Relaxed structures: CoPd3Ni3

In CoPd3Ni3, a fraction x of the Pd atoms was replaced by Au. Every composition used one cell of 14 atoms with 6 of these sites, and the atoms and the lattice relaxed.

CoPdAu2Ni3 (Imm2), spin-polarized, relaxed in PBEsol:
{"group": "Imm2", "cell": {"a": 2.699, "b": 3.462, "c": 19.48}, "sites": [["Au", "2a", 0, 0, 0.5778], ["Au", "2a", 0, 0, 0.8481], ["Co", "2a", 0, 0, 0.271], ["Ni", "2a", 0, 0, 0.0032], ["Ni", "2a", 0, 0, 0.1518], ["Ni", "2a", 0, 0, 0.7138], ["Pd", "2a", 0, 0, 0.4343]]}
